Crystal record: IrPtCu2Al4 (Cmm2)

IrPtCu2Al4 was derived from IrCoCu2Al4 (Cmm2; itself made from IrCuAl2 by substitution) by replacing Co by Pt.

How was it computed?
Structure relaxed by r2SCAN in our DFT code. Relaxed separately: PBEsol (our DFT code), the machine-learned potential PET-OMat-S and mBEEF (VASP).

Computing times, on virtual CPUs of a shared AMD EPYC server
Method | k-points | One run
r2SCAN (our DFT code) | 9×9×7 | 1.7 min on 1 CPU
PBEsol (our DFT code) | 9×9×7 | 60 s on 1 CPU
mBEEF (VASP) | 9×9×7 | not given
r2SCAN+SOC (our DFT code) | 9×9×7 | 4.1 min on 12 CPUs
HSE06 (our DFT code) | 7×7×6 | 84 s on 4 CPUs
PET-OMat-S | n/a | under 1 s on 1 CPU
One run is the wall time to compute the 8-atom cell from scratch, at fixed geometry with those k-points, plus any analysis of its bands, orbitals and charges, which differs between methods.

mBEEF is a meta-GGA that was fitted to molecules, solids and adsorption together. The density of states is a broadened average over interpolated bands, and can be 20% or more from the value at the Fermi level itself.

Where are the atoms?
Orthorhombic, Cmm2 (No. 35), with a = 5.242 Å, b = 7.868 Å, c = 5.255 Å
Al 4c (1/4, 1/4, 0.504), 2a (0, 0, 0.189), 2b (0, 1/2, 0.810)
Pt 2b (0, 1/2, 0.295)
Cu 4c (1/4, 1/4, 0.999)
Ir 2a (0, 0, 0.701)

What does the calculation predict?
Property | Method and value
Formation energy (eV/atom) | r2SCAN gives −0.667, PBEsol gives −0.622, PET-OMat-S gives −0.637, mBEEF gives −0.742
Volume per atom (Å³) | r2SCAN gives 13.55, PBEsol gives 13.48, PET-OMat-S gives 13.87, mBEEF gives 13.32
Density of states at E_F (states/eV per atom) | r2SCAN gives 0.26, PBEsol gives 0.27, mBEEF gives 0.27
Highest phonon at Γ (cm⁻¹) | PBEsol gives 452, PET-OMat-S gives 450

It has no band gap in r2SCAN. It has none in HSE06 either.

What is known of its stability?
At 0 K, PBEsol finds it unstable against strain.